Crystal record: In4As3PS8Se8 (C2)

In4As3PS8Se8 was derived from InPS2Se2 (C2) by replacing 75% of the P by As in an ordered pattern.

Method
r2SCAN: meta-GGA DFT (VASP), gave the structure
HSE06: hybrid DFT (VASP), at the r2SCAN geometry
PBEsol: plane-wave DFT (VASP), relaxed for itself

Computing times, on virtual CPUs of a shared Intel Xeon server
Method | k-points | One run
r2SCAN (VASP) | 3×3×3 | not given
r2SCAN (GPAW) | 3×3×3 | 49 min on 8 CPUs
PBEsol (VASP) | 3×3×3 | not given
HSE06 (VASP) | 2×2×2 | not given
One run is the wall time to compute the 24-atom cell from scratch, at fixed geometry with those k-points, plus any analysis of its bands, orbitals and charges, which differs between methods.

The formation energy's elemental references include orthorhombic P and the S8 molecule.

Structure
Monoclinic, C2 (No. 5), with a = 18.511 Å, b = 9.485 Å, c = 8.439 Å, β = 115.3°
P 2a (0, 0.868, 0)
As 4c (0.2490, 0.369, 0.249), 2b (0, 0.373, 1/2)
S 4c (0.2427, 0.249, 0.023), 4c (0.0070, 0.250, 0.724), 4c (0.2543, 0.245, 0.471), 4c (0.0063, 0.756, 0.213)
Se 4c (0.1116, 0.992, 0.088), 4c (0.1324, 0.501, 0.158), 4c (0.3833, 0.006, 0.406), 4c (0.3672, 0.498, 0.343)
In 4c (0.1226, 0.119, 0.371), 4c (0.3750, 0.127, 0.122)

Properties
Property | r2SCAN | HSE06 | PBEsol
Band gap (eV) | 1.69 | 2.40 | 1.08
Formation energy (eV/atom) | −0.333 | n/a | −0.204
Volume per atom (Å³) | 27.91 | n/a | 26.33
Harmonic-mean electron mass (m_e) | 0.828 | n/a | 0.690
Harmonic-mean hole mass (m_e) | 0.82 | n/a | 0.72

In r2SCAN the gap is direct in this ordered cell; the valence edge is mainly Se p and S p; the conduction edge is mainly Se p, As s and S p.

Stability
At 0 K, the machine-learned potential PET-OMat-S+D3(BJ) finds no imaginary vibration in a supercell of 48 atoms.